Trigonal Ti3TaGa2N2 from first principles

The starting structure is a calculated one, made by putting other elements into a structure from the Materials Project or the Crystallography Open Database and relaxing it with the learned potential PET-OMat.

How was it computed?
Our DFT code relaxed the cell in r2SCAN, with our DFT code's soft PAW datasets, plane waves to 500 eV, Gaussian smearing of 0.1 eV. A copy was also relaxed with the hybrid HSE06 (our DFT code) and PBEsol (our DFT code).

Computing times, on virtual CPUs of a shared Intel Xeon server
Method | k-points | One run
r2SCAN (our DFT code) | 15×15×3 | 82 s on 1 CPU
PBEsol (our DFT code) | 15×15×3 | 84 s on 1 CPU
r2SCAN+SOC (our DFT code) | 15×15×3 | 3.7 min on 1 CPU
HSE06 (our DFT code) | 12×12×3 | 79 s on 6 CPUs
RPA@r2SCAN (VASP) | n/a | not given
One run is the wall time to compute the 8-atom cell from scratch, at fixed geometry with those k-points, plus any analysis of its bands, orbitals and charges, which differs between methods. The RPA's time for a cell covers about twenty starts of its program, on the primitive cell and several k-meshes, which count as one run.

HSE06 tends to make a metal's bands too wide and its moments too large, so a GGA is often nearer to measurement. The density of states is a broadened average over interpolated bands, and can be 20% or more from the value at the Fermi level itself.

Where are the atoms?
data_Ti3TaGa2N2
_symmetry_space_group_name_H-M 'P3m1'
_symmetry_Int_Tables_number 156
_cell_length_a 3.001
_cell_length_b 3.001
_cell_length_c 13.438
_cell_angle_alpha 90
_cell_angle_beta 90
_cell_angle_gamma 120
loop_
_atom_site_label
_atom_site_fract_x
_atom_site_fract_y
_atom_site_fract_z
N1 0.6667 0.3333 0.4091
N2 0.6667 0.3333 0.9185
Ti1 0 0 0.0025
Ti2 0 0 0.3236
Ti3 0.3333 0.6667 0.4955
Ga1 0 0 0.6553
Ga2 0.3333 0.6667 0.1627
Ta1 0.3333 0.6667 0.8202

What is known of its stability?
At 0 K, r2SCAN finds no imaginary vibration at the zone centre. The RPA's numerical error is about 5 meV per atom in a crystal with a clear gap and 15 in one without, or at times three times that, so it doesn't resolve smaller differences. In RPA@r2SCAN (VASP), at the r2SCAN geometry, this crystal's formation energy from the elements is −1.095 eV/atom.

What does the calculation predict?
Property | r2SCAN | HSE06 | PBEsol
Formation energy (eV/atom) | −1.186 | −1.165 | −1.205
Volume per atom (Å³) | 13.10 | 12.99 | 12.90
Bulk modulus (GPa) | n/a | 190 | 184
Density of states at E_F (states/eV per atom) | 0.44 | 0.34 | 0.46
Shear modulus (GPa) | n/a | 118 | 114
Debye temperature from elasticity (K) | n/a | 545 | 535

It has no band gap in r2SCAN, and the states at the Fermi level are mainly Ti d. It has none in HSE06 either.